Crystal record: Ba4Ca4ZnCd3 (Cm)

Ba4Ca4ZnCd3 was built from BaCaZn (Cmcm) by replacing 75% of the Zn by Cd in an ordered pattern.

Structure relaxed by r2SCAN in the program VASP. Relaxed separately: PBEsol (VASP) and the machine-learned potential PET-OMAD-S.

Computing times, on virtual CPUs of a shared Intel Xeon server
Method | k-points | One run
r2SCAN (VASP) | 5×5×3 | not given
r2SCAN (GPAW) | 5×5×3 | 17 min on 8 CPUs
PBEsol (VASP) | 5×5×3 | not given
HSE06 (VASP) | 3×3×2 | not given
PET-OMAD-S | n/a | under 1 s on 1 CPU
One run is the wall time to compute the 12-atom cell from scratch, at fixed geometry with those k-points, plus any analysis of its bands, orbitals and charges, which differs between methods.

data_Ba4Ca4ZnCd3
_symmetry_space_group_name_H-M 'Cm'
_symmetry_Int_Tables_number 8
_cell_length_a 8.87
_cell_length_b 9.478
_cell_length_c 12.169
_cell_angle_alpha 90
_cell_angle_beta 100.46
_cell_angle_gamma 90
loop_
_atom_site_label
_atom_site_fract_x
_atom_site_fract_y
_atom_site_fract_z
Ca1 0.4081 0.2499 0.1322
Ca2 0.8408 0 0.8691
Ca3 0.3442 0 0.8709
Cd1 0.1079 0.2443 0.931
Cd2 0.6448 0 0.0765
Zn1 0.1398 0 0.064
Ba1 0.0341 0.2493 0.6369
Ba2 0.7171 0 0.3674
Ba3 0.213 0 0.3518

At 0 K, PET-OMAD-S finds no imaginary vibration in a supercell of 48 atoms. Its r2SCAN energy of mixing from BaCaZn and BaCaCd in the Cmcm structure is +4 meV/atom.

Formation energy (eV/atom): r2SCAN gives −0.189, PBEsol gives −0.169, PET-OMAD-S gives −0.171
Volume per atom (Å³): r2SCAN gives 41.92, PBEsol gives 38.96, PET-OMAD-S gives 38.74
Bulk modulus (GPa): PET-OMAD-S gives 14

It has no band gap in r2SCAN.